NbRu7 (Cmm2)

This crystal was built from MoRu7 (Cmm2; itself made from Ru by substitution) by replacing Mo by Nb.

Method
r2SCAN: meta-GGA DFT (our DFT code), gave the structure
HSE06: hybrid DFT (our DFT code), relaxed for itself
PBEsol: plane-wave DFT (our DFT code), relaxed for itself

Computing times, on virtual CPUs of a shared AMD EPYC server
Method | k-points | One run
r2SCAN (our DFT code) | 8×8×8 | 2.1 min on 1 CPU
PBEsol (our DFT code) | 8×8×8 | 88 s on 1 CPU
rMS-RPBEl (VASP) | 8×8×8 | not given
r2SCAN+SOC (our DFT code) | 8×8×8 | 3.7 min on 2 CPUs
HSE06 (our DFT code) | 7×7×7 | 1.7 min on 6 CPUs
One run is the wall time to compute the 8-atom cell from scratch, at fixed geometry with those k-points, plus any analysis of its bands, orbitals and charges, which differs between methods.

The resistivity is only the part that phonons cause in a perfect, ordered crystal, by the Boltzmann equation with harmonic phonons and no thermal expansion. In tests, half of 74 compounds measured 1.1 to 2 times r2SCAN's value, or 1.2 to 2.1 times PBEsol's, in part from their defects. A quarter measured more, carbides often several times as much, and a few about a third less than was computed. The mean over directions is the inverse of the mean conductivity, and is near a polycrystal's value. HSE06 tends to make a metal's bands too wide and its moments too large, so a GGA is often nearer to measurement.

Properties
Formation energy (eV/atom): r2SCAN gives −0.081, HSE06 gives −0.106, PBEsol gives −0.070
Volume per atom (Å³): r2SCAN gives 13.99, HSE06 gives 13.71, PBEsol gives 13.79
Resistivity from phonons at 300 K (mean over directions), in μΩ cm: r2SCAN gives 22.1, PBEsol gives 20.2
Bulk modulus (GPa): PBEsol gives 319

It has no band gap in r2SCAN, and the states at the Fermi level are mainly Ru d. It has none in HSE06 either.

Stability
At 0 K, r2SCAN finds no imaginary vibration in a supercell of 96 atoms.

Structure
data_NbRu7
_symmetry_space_group_name_H-M 'Cmm2'
_symmetry_Int_Tables_number 35
_cell_length_a 5.483
_cell_length_b 8.657
_cell_length_c 4.716
_cell_angle_alpha 90
_cell_angle_beta 90
_cell_angle_gamma 90
loop_
_atom_site_label
_atom_site_fract_x
_atom_site_fract_y
_atom_site_fract_z
Nb1 0 0.5 0.329
Ru1 0.2457 0 0.8262
Ru2 0 0.2469 0.6714
Ru3 0.25 0.25 0.1689
Ru4 0 0 0.3378